Relaxed structures: Cd4ZnSSe4

Films of Cd4ZnSSe4 with (11-20) faces were cut to different thicknesses. Each has the bulk's composition, and bare surfaces. Indices refer to the conventional cell of the ordered crystal (R3m). The in-plane lattice was held at the bulk's, and all atoms relaxed.

Cd4ZnSSe4 (R3m), relaxed in PBEsol:
{"group": "R3m", "cell": {"a": 4.194, "c": 51.668}, "sites": [["Cd", "3a", 0, 0, 0.0033], ["Cd", "3a", 0, 0, 0.1977], ["Cd", "3a", 0, 0, 0.4007], ["Cd", "3a", 0, 0, 0.6005], ["S", "3a", 0, 0, 0.052], ["Se", "3a", 0, 0, 0.2484], ["Se", "3a", 0, 0, 0.4518], ["Se", "3a", 0, 0, 0.6512], ["Se", "3a", 0, 0, 0.8458], ["Zn", "3a", 0, 0, 0.7986]]}

The (11-20) surface of Cd4ZnSSe4 (R3m), 4.2 Å film, relaxed in HSE06:
20
Lattice="17.5662 -0.0025 0 -1.0225 7.2728 0 0 0 15.097" pbc="T T F"
Se 16.366 1.333 6.209
Se 9.059 2.555 6.235
Se 12.212 5.587 6.208
S 1.911 4.255 6.433
Se 5.166 7.068 6.485
Cd 14.07 0.581 7.171
Zn 6.932 1.984 7.197
Cd -0.342 3.568 7.219
Cd 9.91 4.829 7.152
Cd 2.788 6.41 7.279
Cd 3.299 2.774 7.818
Cd 10.422 1.192 7.945
Cd 13.559 4.218 7.926
Zn 6.421 5.62 7.9
Cd -0.854 7.204 7.878
Se 5.677 3.432 8.612
S 2.422 0.619 8.663
Se 12.723 1.95 8.889
Se 15.855 4.969 8.888
Se 8.548 6.192 8.862

The (11-20) surface of Cd4ZnSSe4 (R3m), 4.2 Å film, relaxed in PBEsol:
20
Lattice="17.3919 0.0001 0 -1.0113 7.193 0 0 0 15.097" pbc="T T F"
Se 16.202 1.32 6.199
Se 8.963 2.53 6.222
Se 12.086 5.532 6.196
S 1.894 4.205 6.414
Se 5.12 6.992 6.477
Cd 13.931 0.579 7.193
Zn 6.866 1.964 7.208
Cd -0.336 3.527 7.235
Cd 9.813 4.777 7.173
Cd 2.762 6.337 7.293
Cd 3.268 2.74 7.804
Cd 10.318 1.18 7.924
Cd 13.425 4.175 7.904
Zn 6.361 5.56 7.889
Cd -0.841 7.124 7.862
Se 5.626 3.396 8.62
S 2.4 0.609 8.683
Se 12.592 1.936 8.901
Se 15.696 4.917 8.898
Se 8.457 6.127 8.875

The (11-20) surface of Cd4ZnSSe4 (R3m), 4.2 Å film, relaxed in r2SCAN:
20
Lattice="17.5438 0.002 0 -1.0193 7.2502 0 0 0 15.097" pbc="T T F"
Se 16.338 1.337 6.2
Se 9.041 2.544 6.223
Se 12.188 5.577 6.198
S 1.904 4.253 6.421
Se 5.171 7.05 6.502
Cd 14.052 0.581 7.188
Zn 6.935 1.978 7.2
Cd -0.339 3.555 7.234
Cd 9.899 4.806 7.166
Cd 2.792 6.393 7.301
Cd 3.302 2.768 7.796
Cd 10.409 1.181 7.931
Cd 13.543 4.206 7.909
Zn 6.426 5.603 7.897
Cd -0.849 7.18 7.863
Se 5.681 3.425 8.595
S 2.414 0.628 8.676
Se 12.697 1.952 8.899
Se 15.828 4.962 8.897
Se 8.531 6.169 8.874

The (11-20) surface of Cd4ZnSSe4 (R3m), 6.3 Å film, relaxed in HSE06:
30
Lattice="17.5662 -0.0025 0 -1.0225 7.2728 0 0 0 17.194" pbc="T T F"
Se 12.355 5.422 6.248
Se 16.579 1.108 6.254
Se 9.104 2.472 6.281
S 2.098 4.091 6.441
Se 5.246 6.995 6.491
Cd 14.115 0.563 6.805
Cd -0.271 3.518 6.826
Cd 9.891 4.875 6.796
Cd 2.765 6.416 6.919
Zn 6.87 2 7
Cd 17.493 0.213 8.597
S 2.494 0.527 8.597
Cd 10.076 1.576 8.597
Se 12.746 1.905 8.597
Cd 3.013 3.052 8.597
Se 5.683 3.428 8.597
Cd 13.242 4.534 8.597
Se 15.915 4.87 8.597
Zn 6.082 5.98 8.597
Se 8.56 6.23 8.597
Zn 6.87 2 10.194
Cd 2.765 6.416 10.275
Cd 14.115 0.563 10.389
Cd -0.271 3.518 10.368
Cd 9.891 4.875 10.398
Se 5.246 6.995 10.703
S 2.098 4.091 10.753
Se 16.579 1.108 10.94
Se 9.104 2.472 10.913
Se 12.355 5.422 10.946

The (11-20) surface of Cd4ZnSSe4 (R3m), 6.3 Å film, relaxed in PBEsol:
30
Lattice="17.3919 0.0001 0 -1.0113 7.193 0 0 0 17.194" pbc="T T F"
Se 12.243 5.356 6.247
Se 16.418 1.091 6.256
Se 9.008 2.435 6.281
S 2.09 4.036 6.436
Se 5.208 6.917 6.501
Cd 9.809 4.808 6.848
Cd 13.981 0.552 6.862
Cd -0.255 3.47 6.882
Cd 2.751 6.334 6.974
Zn 6.809 1.975 7.054
Cd 17.301 0.24 8.597
S 2.454 0.536 8.597
Cd 9.946 1.579 8.597
Se 12.593 1.904 8.597
Cd 2.971 3.035 8.597
Se 5.617 3.411 8.597
Cd 13.091 4.511 8.597
Se 15.742 4.837 8.597
Zn 6.009 5.925 8.597
Se 8.46 6.172 8.597
Zn 6.809 1.975 10.14
Cd 2.751 6.334 10.219
Cd 13.981 0.552 10.332
Cd -0.255 3.47 10.312
Cd 9.809 4.808 10.345
Se 5.208 6.917 10.693
S 2.09 4.036 10.758
Se 16.418 1.091 10.938
Se 9.008 2.435 10.913
Se 12.243 5.356 10.947

The (11-20) surface of Cd4ZnSSe4 (R3m), 6.3 Å film, relaxed in r2SCAN:
30
Lattice="17.5438 0.002 0 -1.0193 7.2502 0 0 0 17.194" pbc="T T F"
Se 16.558 1.106 6.246
Se 12.341 5.403 6.239
Se 9.079 2.462 6.275
S 2.105 4.076 6.432
Se 5.251 6.978 6.503
Cd 14.101 0.56 6.826
Cd -0.259 3.502 6.848
Cd 9.885 4.855 6.815
Cd 2.773 6.394 6.944
Zn 6.871 1.989 7.03
Cd 17.456 0.23 8.597
S 2.479 0.536 8.597
Cd 10.043 1.585 8.597
Se 12.713 1.907 8.597
Cd 3.012 3.054 8.597
Se 5.683 3.426 8.597
Cd 13.212 4.536 8.597
Se 15.885 4.865 8.597
Zn 6.076 5.965 8.597
Se 8.538 6.217 8.597
Zn 6.871 1.989 10.164
Cd 2.773 6.394 10.25
Cd -0.259 3.502 10.346
Cd 14.101 0.56 10.368
Cd 9.885 4.855 10.379
Se 5.251 6.978 10.691
S 2.105 4.076 10.762
Se 16.558 1.106 10.948
Se 9.079 2.462 10.919
Se 12.341 5.403 10.955

The (11-20) surface of Cd4ZnSSe4 (R3m), 8.4 Å film, relaxed in HSE06:
40
Lattice="17.5662 -0.0025 0 -1.0225 7.2728 0 0 0 19.2909" pbc="T T F"
Se 16.581 1.126 6.158
Se 9.061 2.493 6.197
Se 12.326 5.44 6.155
S 2.093 4.104 6.417
Se 5.255 6.987 6.528
Cd 14.168 0.519 6.877
Cd -0.245 3.48 6.929
Cd 9.914 4.835 6.888
Zn 6.904 1.972 7.114
Cd 2.811 6.369 7.097
Cd 10.171 1.485 8.347
Cd 0.007 0.145 8.381
Cd 3.064 2.99 8.446
Cd 13.322 4.454 8.37
Zn 6.148 5.896 8.52
Se 12.795 1.863 8.634
S 2.529 0.496 8.703
Se 5.707 3.384 8.68
Se 15.952 4.842 8.664
Se 8.603 6.186 8.68
Se 16.463 1.205 10.627
Se 9.114 2.55 10.611
S 2.018 4.132 10.588
Se 5.196 7.021 10.611
Se 12.284 5.499 10.657
Zn 6.66 2.259 10.771
Cd 2.553 6.626 10.845
Cd 13.834 0.818 10.921
Cd -0.504 3.781 10.91
Cd 9.659 5.122 10.944
Cd 3.323 2.733 12.194
Zn 6.392 5.609 12.177
Cd 10.426 1.198 12.403
Cd 13.657 4.155 12.414
Cd -0.756 7.117 12.362
Se 5.766 3.35 12.763
S 2.604 0.468 12.874
Se 12.837 1.804 13.136
Se 16.069 4.763 13.133
Se 8.549 6.13 13.094

The (11-20) surface of Cd4ZnSSe4 (R3m), 8.4 Å film, relaxed in PBEsol:
40
Lattice="17.3919 0.0001 0 -1.0113 7.193 0 0 0 19.2909" pbc="T T F"
Se 16.418 1.116 6.165
Se 8.962 2.465 6.202
Se 12.206 5.379 6.161
S 2.079 4.054 6.426
Se 5.214 6.907 6.555
Cd 14.043 0.5 6.948
Cd -0.228 3.427 7.005
Cd 9.832 4.767 6.957
Zn 6.847 1.946 7.169
Cd 2.798 6.283 7.173
Cd 10.058 1.48 8.345
Cd 0.001 0.155 8.38
Cd 13.18 4.418 8.371
Cd 3.031 2.965 8.454
Zn 6.081 5.836 8.541
S 2.495 0.5 8.728
Se 12.657 1.851 8.657
Se 5.65 3.358 8.696
Se 15.783 4.801 8.693
Se 8.509 6.125 8.705
Se 16.288 1.204 10.598
Se 9.015 2.529 10.586
S 1.99 4.096 10.563
Se 12.151 5.448 10.633
Se 5.144 6.955 10.594
Zn 6.587 2.24 10.75
Cd 2.526 6.562 10.837
Cd 13.686 0.822 10.92
Cd -0.504 3.752 10.911
Cd 9.552 5.077 10.946
Cd 3.304 2.686 12.118
Zn 6.341 5.542 12.122
Cd 10.338 1.17 12.334
Cd 13.537 4.096 12.343
Cd -0.734 7.024 12.286
Se 5.72 3.311 12.736
S 2.585 0.458 12.865
Se 12.712 1.782 13.13
Se 15.912 4.712 13.126
Se 8.456 6.061 13.089

The (11-20) surface of Cd4ZnSSe4 (R3m), 8.4 Å film, relaxed in r2SCAN:
40
Lattice="17.5438 0.002 0 -1.0193 7.2502 0 0 0 19.2909" pbc="T T F"
Se 16.561 1.127 6.149
Se 12.306 5.425 6.147
Se 9.033 2.487 6.188
S 2.095 4.092 6.406
Se 5.26 6.968 6.554
Cd 14.163 0.51 6.907
Cd 9.908 4.811 6.918
Cd -0.233 3.462 6.963
Zn 6.907 1.962 7.14
Cd 2.821 6.34 7.139
Cd 10.148 1.487 8.337
Cd 0.004 0.154 8.377
Cd 3.068 2.987 8.437
Cd 13.296 4.451 8.366
Zn 6.143 5.881 8.537
Se 12.768 1.862 8.64
S 2.521 0.502 8.721
Se 5.708 3.38 8.679
Se 15.922 4.837 8.675
Se 8.583 6.17 8.693
Se 16.432 1.212 10.616
Se 9.093 2.545 10.598
S 2.012 4.128 10.57
Se 5.198 7.005 10.612
Se 12.259 5.487 10.651
Zn 6.652 2.256 10.754
Cd 13.806 0.826 10.925
Cd -0.506 3.779 10.914
Cd 2.558 6.612 10.854
Cd 9.638 5.112 10.954
Cd 3.331 2.715 12.152
Zn 6.397 5.587 12.151
Cd -0.742 7.087 12.328
Cd 10.418 1.186 12.373
Cd 13.653 4.135 12.384
Se 5.77 3.343 12.737
S 2.605 0.467 12.885
Se 12.816 1.8 13.144
Se 16.052 4.752 13.142
Se 8.523 6.112 13.103
